Magnetic moments of MgMn7Cr4O16 (C2)

The starting structure is that of Mn11ZnO16 (C222), with the Mn on one of its sites replaced by Cr, and Zn replaced by Mg.

Method
VASP relaxed the atoms and the lattice in PBE+U, with PBE PAW potentials (O, Mg, Cr_pv, Mn_pv), a 520 eV cutoff, Gaussian smearing of 0.05 eV, U = 3.7 eV on Cr d, U = 3.9 eV on Mn d and 4×4×3 k-points along the computed cell's own vectors. r2SCAN was run once at that geometry, with no U, from the same starting spins. Its potential for Cr has the 3p shell in the core. The spins are collinear and spin–orbit coupling is left out, so no moment has an orbital part. An atom's moment is the part within a sphere round it, so the atoms' moments needn't add up to the cell's. In a test, such moments on V to Ni lay typically 0.2 to 0.4 μB from measured ordered moments. In a test, a search of spin orders like the one below ended with antiparallel spins for three in four known antiferromagnets, and with parallel ones for seven in eight ferromagnets.

Computing times, on virtual CPUs of a shared Intel Xeon server
Method | k-points | Work | Runs | Total CPU time
PBE+U (VASP) | 4×4×3 | 1 cell of 28 atoms, relaxed | 6 | 3.9 h
r2SCAN (VASP) | 4×4×3 | 1 cell of 28 atoms, fixed geometry | 1 | 90 min
A total includes any relaxation, mostly from another method's geometry, and further runs for band edges, spin states, other properties or references, whose cells and meshes can differ.

The relaxed crystal lies within 0.1 Å of the higher symmetry C222. In a test of crystals so near a higher symmetry, about one in twenty had stopped over 1 meV per atom short of its minimum. The PBE+U formation energy is against the pure elements, each relaxed by the same method but with no U on Cr or Mn. It includes the fitted corrections of Wang et al. (2021) that the Materials Project uses: −0.687 eV for each O, −1.999 eV for each Cr and −1.668 eV for each Mn. In a test on known compounds, such values lay typically 0.05 eV per atom from measured enthalpies, and over 0.18 in one case of ten. It doesn't show whether the crystal is stable against other compounds.

Structure
The crystal is monoclinic (C2). Its 28-atom cell in extended XYZ format, in Å:
28
Lattice="4.1663 -4.478 0.0004 4.1663 4.478 -0.0004 0 -0.0007 8.5287" pbc="T T T"
O 3.071 -1.318 5.454
O 5.07 -1.086 7.583
O 5.255 1.318 5.468
O 7.15 1.111 7.365
O 1.18 -1.105 7.36
O 3.275 -1.086 0.934
O 3.275 1.085 7.594
O 1.18 1.105 1.169
O 5.07 1.085 0.946
O 3.071 1.318 3.074
O 7.15 -1.111 1.164
O 0.971 -0.944 3.321
O 0.971 0.943 5.208
O 7.354 0.942 3.32
O 5.255 -1.319 3.061
O 7.354 -0.943 5.208
Mg 8.331 0 0
Cr 7.279 1.095 5.348
Cr 1.045 -1.094 5.347
Cr 1.045 1.093 3.182
Cr 7.279 -1.096 3.181
Mn 3.129 -1.139 7.468
Mn 5.208 1.148 7.485
Mn 5.208 -1.149 1.044
Mn 2.088 2.233 6.372
Mn 2.088 -2.233 2.157
Mn 3.129 1.138 1.061
Mn 4.174 0 4.264

Spin moments in μB, in the same order of atoms:
PBE+U: −0.03 −0.04 0.02 0.06 −0.05 0.05 0.05 −0.05 −0.04 −0.03 0.06 0.02 0.02 −0.01 0.02 −0.01 0.00 2.94 −2.92 −2.92 2.94 3.89 −3.83 −3.83 4.56 4.56 3.89 −4.58
r2SCAN: −0.02 −0.04 0.00 0.06 −0.05 0.07 0.07 −0.05 −0.04 −0.02 0.06 0.02 0.02 0.01 0.00 0.01 0.00 2.88 −2.84 −2.84 2.88 3.77 −3.70 −3.70 4.43 4.43 3.77 −4.46

Results
Property | Method and value
Net spin moment of the 28-atom cell | PBE+U gives 5.00 μB, r2SCAN gives 5.01 μB
Formation energy | PBE+U gives −2.257 eV/atom
Volume | PBE+U gives 11.37 Å³ per atom

In PBE+U the state given has antiparallel spins that don't cancel, and a gap at the computed k-points. Its spins started with sizes of 4 μB on Cr and 5 μB on Mn. The crystal was first relaxed from a start with parallel spins, and two other patterns of signs were then tried at that geometry. The lower lay 17 meV per atom of Cr or Mn below the first state, so it was relaxed in its turn and is the one given. The first had parallel spins, with a net moment of 43.00 μB for this cell. An order that wasn't tried may lie lower. The relaxation kept the symmetry of the atoms and their starting spins. Any distortions of under 0.02 Å were then averaged out. The crystal started in the space group C222 and ended in C2. That change may belong to this one state at 0 K, and need not be seen in a sample.